Relaxed structures: Ga5AlP5As

The amount of Pb in Ga5AlP5As was varied, by putting it in place of one Ga atom (site 2 of 5) in cells of 24 and 12 atoms. In each cell the atoms and the lattice relaxed.

Pb substituting for Ga (site 2 of 5) in Ga5AlP5As (Pm), 10% Pb, relaxed in LDA (VASP):
24
Lattice="0 -7.7713 0 -6.7488 -3.8857 -0.0093 -0.0132 -3.8857 -9.5191" pbc="T T T"
P -0.963 -9.714 -8.66
P -1.126 -5.828 -8.727
As -4.618 -11.851 -8.633
As -4.618 -7.577 -8.633
Ga -1.095 -9.714 -6.337
Ga -1.118 -5.828 -6.347
Al -4.508 -11.673 -6.207
Al -4.508 -7.756 -6.207
P -2.223 -7.784 -5.596
P -2.223 -3.873 -5.596
P -5.644 -9.714 -5.516
P -5.657 -5.828 -5.472
Ga -2.227 -7.796 -3.248
Ga -2.227 -3.861 -3.248
Ga -5.638 -9.714 -3.148
Ga -5.682 -5.828 -3.146
P -3.381 -5.828 -2.665
P -3.367 -9.714 -2.444
P -0.024 -7.764 -2.377
P -0.024 -3.893 -2.377
Ga -3.279 -1.943 -0.096
Ga -0.061 -7.784 -0.038
Pb -3.362 -5.828 -0.048
Ga -0.061 -3.873 -0.038

Pb substituting for Ga (site 2 of 5) in Ga5AlP5As (Pm), 20% Pb, relaxed in LDA (VASP):
12
Lattice="0 -3.8832 0 6.7866 0 0.048 0.0684 0 9.7838" pbc="T T T"
P 5.867 -1.942 0.962
As 2.079 0 1.08
Ga 5.754 -1.942 3.299
Al 2.294 0 3.507
P 4.622 0 4.035
P 1.131 -1.942 4.215
Ga 4.591 0 6.388
Ga 1.086 -1.942 6.551
P 3.401 -1.942 6.987
P 6.771 0 7.423
Pb 3.545 -1.942 9.685
Ga 6.81 0 9.8
